Relaxed structures: PtMn

In PtMn, one Mn atom in 16 was replaced by V, Fe or Co. All runs used one cell of 32 atoms, in which the atoms and the lattice relaxed.

V substituting for Mn in PtMn (P4/mmm), 1 in 16, spin-polarized, relaxed in PBEsol:
{"group": "I4/mmm", "cell": {"a": 7.738, "c": 14.813}, "sites": [["Mn", "2b", 0, 0, 0.5], ["Mn", "4c", 0, 0.5, 0], ["Mn", "4d", 0, 0.5, 0.25], ["Mn", "4e", 0, 0, 0.2502], ["Mn", "8f", 0.25, 0.25, 0.25], ["Mn", "8h", 0.249, 0.249, 0.5], ["Pt", "16n", 0, 0.2485, 0.124], ["Pt", "16n", 0, 0.2507, 0.3746], ["V", "2a", 0, 0, 0]]}

Fe substituting for Mn in PtMn (P4/mmm), 1 in 16, spin-polarized, relaxed in PBEsol:
{"group": "I4/mmm", "cell": {"a": 7.755, "c": 14.748}, "sites": [["Fe", "2a", 0, 0, 0], ["Mn", "2b", 0, 0, 0.5], ["Mn", "4c", 0, 0.5, 0], ["Mn", "4d", 0, 0.5, 0.25], ["Mn", "4e", 0, 0, 0.2503], ["Mn", "8f", 0.25, 0.25, 0.25], ["Mn", "8h", 0.2496, 0.2496, 0.5], ["Pt", "16n", 0, 0.2495, 0.1242], ["Pt", "16n", 0, 0.2502, 0.3751]]}

Co substituting for Mn in PtMn (P4/mmm), 1 in 16, spin-polarized, relaxed in PBEsol:
{"group": "I4/mmm", "cell": {"a": 7.739, "c": 14.765}, "sites": [["Co", "2a", 0, 0, 0], ["Mn", "2b", 0, 0, 0.5], ["Mn", "4c", 0, 0.5, 0], ["Mn", "4d", 0, 0.5, 0.25], ["Mn", "4e", 0, 0, 0.2503], ["Mn", "8f", 0.25, 0.25, 0.25], ["Mn", "8h", 0.249, 0.249, 0], ["Pt", "16n", 0, 0.2489, 0.1242], ["Pt", "16n", 0, 0.2503, 0.3751]]}
